Ru2Cu7Al3 (P3m1)

The starting structure is that of Cu3Al (Fm-3m), with 2/9 of the Cu replaced by Ru in one ordered arrangement.

r2SCAN: meta-GGA DFT (our DFT code), gave the structure
PBEsol: plane-wave DFT (our DFT code), relaxed for itself
PET-MAD-S 1.6: machine-learned potential, relaxed for itself
HSE06: hybrid DFT (our DFT code), relaxed for itself

Computing times, on virtual CPUs of a shared AMD EPYC server
Method | k-points | One run
r2SCAN (our DFT code) | 9×9×3 | 85 s on 1 CPU
r2SCAN (VASP) | 9×9×3 | not given
PBEsol (our DFT code) | 9×9×3 | 67 s on 1 CPU
r2SCAN (our DFT code, second run) | 9×9×3 | 51 s on 1 CPU
HSE06 (our DFT code) | 9×9×3 | 92 s on 8 CPUs
PET-MAD-S 1.6 | n/a | under 1 s on 1 CPU
One run is the wall time to compute the 12-atom cell from scratch, at fixed geometry with those k-points, plus any analysis of its bands, orbitals and charges, which differs between methods.

HSE06 tends to make a metal's bands too wide and its moments too large, so a GGA is often nearer to measurement. The density of states is a broadened average over interpolated bands, and can be 20% or more from the value at the Fermi level itself.

The crystal is trigonal (P3m1). Its primitive cell in extended XYZ format, in Å:
12
Lattice="2.0533 3.5564 0 -4.1065 0 0 0 0 10.246" pbc="T T T"
Al 0 0 9.621
Al -2.053 1.185 7.554
Al 0 2.371 3.425
Cu -2.053 1.185 10.058
Cu 0 0 6.912
Cu 0 0 4.416
Cu 0 2.371 5.889
Cu -2.053 1.185 4.986
Cu -2.053 1.185 2.382
Cu 0 0 1.944
Ru 0 2.371 8.488
Ru 0 2.371 0.923

At 0 K, PET-MAD-S 1.6 finds a vibration that is very soft or unstable.

Method | Formation energy (eV/atom) | Bulk modulus (GPa) | Density of states within 0.4 eV of E_F (states/eV per atom) | Shear modulus (GPa)
r2SCAN | −0.158 | n/a | 0.47 | n/a
PBEsol | −0.140 | 170 | 0.50 | 42
PET-MAD-S 1.6 | −0.163 | 155 | n/a | 49
HSE06 | −0.170 | n/a | 0.32 | n/a